Relaxed structures: Zn2SeTe

Films of Zn2SeTe with (11-20) faces were cut to different thicknesses. Each has the bulk's composition, and bare surfaces. The in-plane lattice was held at the bulk's, and all atoms relaxed.

The (11-20) surface of Zn2SeTe (P3m1), 4.2 Å film, relaxed in r2SCAN (VASP):
8
Lattice="6.8394 0 0 0 7.2066 0 0 0 15.1009" pbc="T T F"
Te 0.975 6.058 6.171
Se 4.411 1.152 6.506
Zn 3.342 6.316 7.163
Zn 6.661 0.887 7.266
Zn 6.661 4.491 7.835
Zn 3.342 2.713 7.938
Se 4.411 4.755 8.595
Te 0.975 2.455 8.93

The (11-20) surface of Zn2SeTe (P3m1), 6.3 Å film, relaxed in r2SCAN (VASP):
12
Lattice="6.8394 0 0 0 7.2066 0 0 0 17.2018" pbc="T T F"
Te 0.905 5.851 6.259
Se 4.324 1.275 6.496
Zn 6.617 0.832 6.933
Zn 3.302 6.385 7.017
Zn 3.663 2.347 8.601
Te 0.963 2.437 8.601
Se 4.363 4.825 8.601
Zn 0.042 4.945 8.601
Zn 3.302 6.385 10.185
Zn 6.617 0.832 10.269
Se 4.324 1.275 10.706
Te 0.905 5.851 10.943

The (11-20) surface of Zn2SeTe (P3m1), 8.4 Å film, relaxed in r2SCAN (VASP):
16
Lattice="6.8394 0 0 0 7.2066 0 0 0 19.3027" pbc="T T F"
Te 0.907 5.891 6.174
Se 4.306 1.241 6.566
Zn 6.59 0.793 7.032
Zn 3.25 6.376 7.122
Zn 6.832 4.891 8.419
Zn 3.61 2.392 8.587
Se 4.351 4.813 8.626
Te 0.931 2.429 8.659
Te 0.931 6.032 10.643
Se 4.351 1.21 10.676
Zn 3.61 5.996 10.716
Zn 6.832 1.287 10.884
Zn 3.25 2.773 12.181
Zn 6.59 4.397 12.271
Se 4.306 4.844 12.736
Te 0.907 2.288 13.128
